Crystal record: CaHfN2 (Pmmn)

CaHfN2 was built from CaTiN2 (Pmmn) by replacing Ti by Hf.

Method
VASP relaxed the cell in r2SCAN, with PBE PAW potentials (N, Ca_sv, Hf_pv), a 520 eV cutoff, Gaussian smearing of 0.1 eV. That geometry also served for the hybrid HSE06 (VASP). A copy was also relaxed with PBEsol (VASP).

Computing times, on virtual CPUs of a shared Intel Xeon server
Method | k-points | One run
r2SCAN (VASP) | 9×10×5 | not given
PBEsol (VASP) | 9×10×5 | not given
HLE17 (VASP) | 9×10×5 | not given
GLLB-SC (GPAW) | 9×10×5 | 14 min on 2 CPUs
DD-r2SCANH (VASP) | 5×6×3 | not given
HSE06 (VASP) | 5×6×3 | not given
RPA@r2SCAN (VASP) | n/a | not given
One run is the wall time to compute the 8-atom cell from scratch, at fixed geometry with those k-points, plus any analysis of its bands, orbitals and charges, which differs between methods. One run of DD-r2SCANH (VASP) leaves out the run for its permittivity. The RPA's time for a cell covers about twenty starts of its program, on the primitive cell and several k-meshes, which count as one run.

To within 0.02 Å, the relaxed crystal has the higher symmetry P4/nmm. In a test of crystals so near a higher symmetry, about one in twenty had stopped over 1 meV per atom short of its minimum.

Properties
Property | Method and value
Band gap (eV) | r2SCAN gives 2.23, HSE06 gives 2.83, PBEsol gives 1.67
Formation energy (eV/atom) | r2SCAN gives −1.692, PBEsol gives −1.549
Volume per atom (Å³) | r2SCAN gives 15.66, PBEsol gives 15.43
Bulk modulus (GPa) | r2SCAN gives 131, PBEsol gives 128
Harmonic-mean hole mass (m_e) | r2SCAN gives 0.64
Shear modulus (GPa) | r2SCAN gives 34, PBEsol gives 30

In r2SCAN the gap is direct; the valence edge is mainly N p; the conduction edge is mainly Hf d. In GPAW, PBEsol gives a shear modulus of 23 GPa (while in VASP it gives 30 GPa).

Experiment
A sample of this composition has been made, with a cell that fits Fm-3m (Rom et al., 2024).

Stability
At 0 K, PBEsol finds it unstable, with imaginary vibration at the zone centre (down to 32i cm⁻¹). The RPA's numerical error is about 5 meV per atom in a crystal with a clear gap and 15 in one without, or at times three times that, so it doesn't resolve smaller differences. In RPA@r2SCAN (VASP), at the r2SCAN geometry, this crystal's formation energy from the elements is −1.473 eV/atom.

Structure
Orthorhombic, Pmmn (No. 59, origin choice 1), with a = 3.923 Å, b = 3.924 Å, c = 8.140 Å
N 2a (0, 0, 0.845), 2b (1/2, 0, 0.500)
Ca 2a (0, 0, 0.130)
Hf 2a (0, 0, 0.599)

Ca has 5 N at 2.32 to 2.78 Å; Hf has 5 N at 2.00 to 2.12 Å.